Ca2Sn3As (Cm)

This crystal was built from CaSb2 (P21/m) by replacing Sb by Sn, then replacing 25% of the Sn by As in an ordered pattern.

Structure relaxed by r2SCAN in a DFT program. Relaxed separately: the hybrid HSE06, PBEsol and the machine-learned potential SevenNet-l3i5.

Computing times, on virtual CPUs of a shared AMD EPYC server
Method | k-points | One run
r2SCAN | 5×5×4 | 2.8 min on 1 CPU
PBEsol | 5×5×4 | 2 min on 1 CPU
HISS | 5×5×4 | 2.7 min on 8 CPUs
HSE06 | 5×5×4 | 2.5 min on 8 CPUs
SevenNet-l3i5 | n/a | under 1 s on 1 CPU
One run is the wall time to compute the 12-atom cell from scratch, at fixed geometry with those k-points, plus any analysis of its bands, orbitals and charges, which differs between methods.

HSE06 tends to make a metal's bands too wide and its moments too large, so a GGA is often nearer to measurement. The density of states is a broadened average over interpolated bands, and can be 20% or more from the value at the Fermi level itself.

The crystal is monoclinic (Cm). Its primitive cell in POSCAR format:
Ca2Sn3As
1.0
4.7011 4.2654 -0.2246
4.7011 -4.2654 -0.2246
-2.2677 0 -7.9858
Ca Sn As
4 6 2
Direct
0.3206 0.6079 0.7987
0.8579 0.0706 0.7987
0.1455 0.8955 0.2115
0.6672 0.4172 0.1804
0.1591 0.3776 0.1302
0.6276 0.9091 0.1302
0.84 0.59 0.8675
0.5628 0.7564 0.5172
0.0064 0.3128 0.5172
0.4859 0.2359 0.4699
0.3529 0.1029 0.9034
0.9739 0.7239 0.475

At 0 K, r2SCAN finds no imaginary vibration at the zone centre. Its r2SCAN energy of mixing from CaSn2 and CaAs2 in the Cmcm structure is −9 meV/atom.

Method | Formation energy (eV/atom) | Volume per atom (Å³) | Bulk modulus (GPa) | Density of states within 0.4 eV of E_F (states/eV per atom)
r2SCAN | −0.550 | 27.05 | n/a | 0.38
HSE06 | −0.495 | 27.00 | n/a | 0.33
PBEsol | −0.560 | 25.76 | 42 | 0.42
SevenNet-l3i5 | −0.527 | 27.50 | 38 | n/a

It has no band gap in r2SCAN. It has none in HISS or HSE06 either.